Mn2SiO4 (I-42m)

Mn2SiO4 was modelled from Cu2SiO4 (I-42m) by replacing Cu by Mn.

How was it computed?
The geometry is from LDA (VASP, 520 eV cutoff) under symmetry constraints. Values from the machine-learned potential PET-OMat-S follow a separate relaxation.

Computing times, on virtual CPUs of a shared server
Method | k-points | One run
LDA (VASP) | 10×10×10 | 3.9 min on 2 CPUs
PET-OMat-S | n/a | under 1 s on 1 CPU
One run is the wall time to compute the 7-atom cell from scratch, at fixed geometry with those k-points, plus any analysis of its bands, orbitals and charges, which differs between methods.

The cell's proportions changed by 36% as it relaxed. The formation energy's elemental references include antiferromagnetic fcc Mn. Bulk Mn2SiO4 was computed with parallel spins. At its relaxed geometry under LDA, the lower of two antiparallel starts ends about 205 meV per magnetic atom lower, so the moment, gap and stability given are not the ground state's.

Where are the atoms?
data_Mn2SiO4
_symmetry_space_group_name_H-M 'I-42m'
_symmetry_Int_Tables_number 121
_cell_length_a 4.911
_cell_length_b 4.911
_cell_length_c 7.531
_cell_angle_alpha 90
_cell_angle_beta 90
_cell_angle_gamma 90
loop_
_atom_site_label
_atom_site_fract_x
_atom_site_fract_y
_atom_site_fract_z
O1 0.3065 0.3065 0.1239
Si1 0 0 0.5
Mn1 0 0.5 0.25

What does the calculation predict?
Property | LDA | PET-OMat-S
Band gap (eV) | 0.79 | n/a
Formation energy (eV/atom) | −1.999 | n/a
Spin moment per atom (μB) | 1.43 | n/a
Volume per atom (Å³) | 12.97 | 14.26
Bulk modulus (GPa) | n/a | 86
Harmonic-mean electron mass (m_e) | 0.404 | n/a

In LDA the valence edge is mainly Mn d and O p; the conduction edge is mainly O s and Mn s. Local-orbital PBE in the program CP2K disagrees on the band gap, giving 1.07 eV.

What has been measured?
A sample of this composition has been made, with a cell that fits Pnma (Lin et al., 2011).

What is known of its stability?
At 0 K, PET-OMat-S finds no imaginary vibration in a supercell of 56 atoms.